Relaxed structures: ScRu4Sn3

Films of ScRu4Sn3 with (100) faces were cut to different thicknesses. Each has the bulk's composition, and bare surfaces. Indices refer to the conventional cell of the ordered crystal (I4/mmm). On the cubic axes of the simpler crystal in which Sc and Sn aren't told apart, (100) is of the type {110}. The in-plane lattice was held at the bulk's, and all atoms relaxed.

ScRu4Sn3 (I4/mmm), relaxed in PBEsol:
{"group": "I4/mmm", "cell": {"a": 4.492, "c": 12.693}, "sites": [["Ru", "8g", 0, 0.5, 0.1285], ["Sc", "2a", 0, 0, 0], ["Sn", "2b", 0, 0, 0.5], ["Sn", "4e", 0, 0, 0.2469]]}

The (100) surface of ScRu4Sn3 (I4/mmm), 4.5 Å film, relaxed in r2SCAN:
16
Lattice="12.7575 0 0 0 4.5128 0 0 0 15.2462" pbc="T T F"
Sn 3.305 2.256 6.302
Sn 9.452 2.256 6.302
Sn 0 2.256 6.385
Ru 1.585 0 6.528
Ru 11.173 0 6.528
Sc 6.379 2.256 6.569
Ru 4.658 0 6.772
Ru 8.1 0 6.772
Ru 1.721 2.256 8.474
Ru 11.037 2.256 8.474
Sc 0 0 8.677
Ru 4.794 2.256 8.718
Ru 7.964 2.256 8.718
Sn 3.074 0 8.944
Sn 6.379 0 8.862
Sn 9.684 0 8.944

The (100) surface of ScRu4Sn3 (I4/mmm), 4.5 Å film, relaxed in PBEsol:
16
Lattice="12.6933 0 0 0 4.4922 0 0 0 15.2462" pbc="T T F"
Sn 3.301 2.246 6.112
Sn 9.392 2.246 6.112
Sn 0 2.246 6.305
Sc 6.347 2.246 6.415
Ru 1.58 0 6.741
Ru 11.114 0 6.741
Ru 4.566 0 6.919
Ru 8.127 0 6.919
Ru 1.781 2.246 8.327
Ru 10.913 2.246 8.327
Ru 4.767 2.246 8.505
Ru 7.926 2.246 8.505
Sc 0 0 8.832
Sn 6.347 0 8.941
Sn 3.046 0 9.134
Sn 9.648 0 9.134

The (100) surface of ScRu4Sn3 (I4/mmm), 6.7 Å film, relaxed in r2SCAN:
24
Lattice="12.7575 0 0 0 4.5128 0 0 0 17.4924" pbc="T T F"
Sn 3.236 2.256 6.296
Sn 9.522 2.256 6.296
Ru 1.609 0 6.546
Ru 11.149 0 6.546
Sn 0 2.256 6.511
Sc 6.379 2.256 6.54
Ru 4.689 0 6.674
Ru 8.068 0 6.674
Sc 0 0 8.746
Sn 3.098 0 8.746
Sn 6.379 0 8.746
Sn 9.659 0 8.746
Ru 1.657 2.256 8.746
Ru 4.743 2.256 8.746
Ru 8.015 2.256 8.746
Ru 11.101 2.256 8.746
Ru 4.689 0 10.818
Ru 8.068 0 10.818
Ru 1.609 0 10.947
Ru 11.149 0 10.947
Sn 0 2.256 10.982
Sc 6.379 2.256 10.952
Sn 3.236 2.256 11.196
Sn 9.522 2.256 11.196

The (100) surface of ScRu4Sn3 (I4/mmm), 6.7 Å film, relaxed in PBEsol:
24
Lattice="12.6933 0 0 0 4.4922 0 0 0 17.4924" pbc="T T F"
Sn 3.216 2.246 6.3
Sn 9.477 2.246 6.3
Sn 0 2.246 6.507
Sc 6.347 2.246 6.545
Ru 1.592 0 6.553
Ru 11.101 0 6.553
Ru 4.665 0 6.691
Ru 8.028 0 6.691
Sc 0 0 8.746
Sn 3.07 0 8.746
Sn 6.347 0 8.746
Sn 9.623 0 8.746
Ru 1.645 2.246 8.746
Ru 4.717 2.246 8.746
Ru 7.977 2.246 8.746
Ru 11.048 2.246 8.746
Ru 4.665 0 10.802
Ru 8.028 0 10.802
Ru 1.592 0 10.94
Ru 11.101 0 10.94
Sc 6.347 2.246 10.948
Sn 0 2.246 10.985
Sn 3.216 2.246 11.193
Sn 9.477 2.246 11.193

The (100) surface of ScRu4Sn3 (I4/mmm), 9.0 Å film, relaxed in r2SCAN:
32
Lattice="12.7575 0 0 0 4.5128 0 0 0 19.7386" pbc="T T F"
Sn 3.228 2.256 6.284
Sn 9.529 2.256 6.284
Ru 1.609 0 6.549
Ru 11.149 0 6.549
Sn 0 2.256 6.492
Sc 6.379 2.256 6.514
Ru 4.691 0 6.666
Ru 8.067 0 6.666
Sc 0 0 8.73
Sn 3.119 0 8.744
Sn 9.639 0 8.744
Ru 4.745 2.256 8.731
Ru 8.012 2.256 8.731
Sn 6.379 0 8.765
Ru 1.652 2.256 8.765
Ru 11.105 2.256 8.765
Ru 1.633 0 11.007
Ru 4.727 0 10.973
Ru 8.031 0 10.973
Ru 11.124 0 11.007
Sn 0 2.256 10.974
Sn 3.26 2.256 10.995
Sc 6.379 2.256 11.008
Sn 9.498 2.256 10.995
Ru 1.688 2.256 13.073
Ru 11.069 2.256 13.073
Sc 0 0 13.225
Sn 6.379 0 13.246
Ru 4.77 2.256 13.189
Ru 7.987 2.256 13.189
Sn 3.15 0 13.455
Sn 9.607 0 13.455

The (100) surface of ScRu4Sn3 (I4/mmm), 9.0 Å film, relaxed in PBEsol:
32
Lattice="12.6933 0 0 0 4.4922 0 0 0 19.7386" pbc="T T F"
Sn 3.209 2.246 6.288
Sn 9.484 2.246 6.288
Sn 0 2.246 6.496
Sc 6.347 2.246 6.51
Ru 1.592 0 6.574
Ru 11.101 0 6.574
Ru 4.666 0 6.685
Ru 8.028 0 6.685
Sc 0 0 8.748
Ru 4.724 2.246 8.721
Ru 7.97 2.246 8.721
Sn 3.098 0 8.755
Sn 6.347 0 8.772
Sn 9.596 0 8.755
Ru 1.642 2.246 8.772
Ru 11.051 2.246 8.772
Ru 1.623 0 11.017
Ru 4.704 0 10.966
Ru 7.989 0 10.966
Ru 11.07 0 11.017
Sn 0 2.246 10.966
Sn 3.249 2.246 10.983
Sc 6.347 2.246 10.991
Sn 9.444 2.246 10.983
Ru 1.681 2.246 13.054
Ru 11.012 2.246 13.054
Sc 0 0 13.229
Sn 6.347 0 13.242
Ru 4.754 2.246 13.165
Ru 7.939 2.246 13.165
Sn 3.138 0 13.45
Sn 9.556 0 13.45

The (100) surface of ScRu4Sn3 (I4/mmm), 11.2 Å film, relaxed in r2SCAN:
40
Lattice="12.7575 0 0 0 4.5128 0 0 0 21.9848" pbc="T T F"
Sn 3.231 2.256 6.275
Sn 9.526 2.256 6.275
Ru 1.604 0 6.542
Ru 11.154 0 6.542
Sn 0 2.256 6.477
Sc 6.379 2.256 6.508
Ru 4.693 0 6.668
Ru 8.064 0 6.668
Sc 0 0 8.709
Sn 3.118 0 8.735
Sn 9.639 0 8.735
Ru 4.744 2.256 8.735
Ru 8.014 2.256 8.735
Sn 6.379 0 8.761
Ru 1.646 2.256 8.764
Ru 11.111 2.256 8.764
Ru 1.636 0 10.992
Ru 4.734 0 10.992
Ru 8.023 0 10.992
Ru 11.121 0 10.992
Sn 0 2.256 10.992
Sn 3.239 2.256 10.992
Sc 6.379 2.256 10.992
Sn 9.519 2.256 10.992
Sn 3.118 0 13.25
Sn 6.379 0 13.224
Sn 9.639 0 13.25
Ru 1.646 2.256 13.221
Ru 11.111 2.256 13.221
Sc 0 0 13.276
Ru 4.744 2.256 13.25
Ru 8.014 2.256 13.25
Ru 4.693 0 15.317
Ru 8.064 0 15.317
Ru 1.604 0 15.443
Ru 11.154 0 15.443
Sn 0 2.256 15.508
Sc 6.379 2.256 15.477
Sn 3.231 2.256 15.71
Sn 9.526 2.256 15.71

The (100) surface of ScRu4Sn3 (I4/mmm), 11.2 Å film, relaxed in PBEsol:
40
Lattice="12.6933 0 0 0 4.4922 0 0 0 21.9848" pbc="T T F"
Sn 3.214 2.246 6.286
Sn 9.479 2.246 6.286
Sn 0 2.246 6.487
Sc 6.347 2.246 6.515
Ru 1.592 0 6.566
Ru 11.101 0 6.566
Ru 4.671 0 6.694
Ru 8.023 0 6.694
Sc 0 0 8.72
Sn 3.098 0 8.749
Sn 9.596 0 8.749
Ru 4.722 2.246 8.739
Ru 7.971 2.246 8.739
Sn 6.347 0 8.776
Ru 1.636 2.246 8.774
Ru 11.057 2.246 8.774
Ru 1.623 0 10.992
Ru 4.711 0 10.992
Ru 7.982 0 10.992
Ru 11.07 0 10.992
Sn 0 2.246 10.992
Sn 3.224 2.246 10.992
Sc 6.347 2.246 10.992
Sn 9.47 2.246 10.992
Sn 3.098 0 13.236
Sn 6.347 0 13.209
Sn 9.596 0 13.236
Ru 1.636 2.246 13.211
Ru 4.722 2.246 13.246
Ru 7.971 2.246 13.246
Ru 11.057 2.246 13.211
Sc 0 0 13.265
Ru 4.671 0 15.291
Ru 8.023 0 15.291
Ru 1.592 0 15.419
Ru 11.101 0 15.419
Sn 0 2.246 15.498
Sc 6.347 2.246 15.47
Sn 3.214 2.246 15.699
Sn 9.479 2.246 15.699
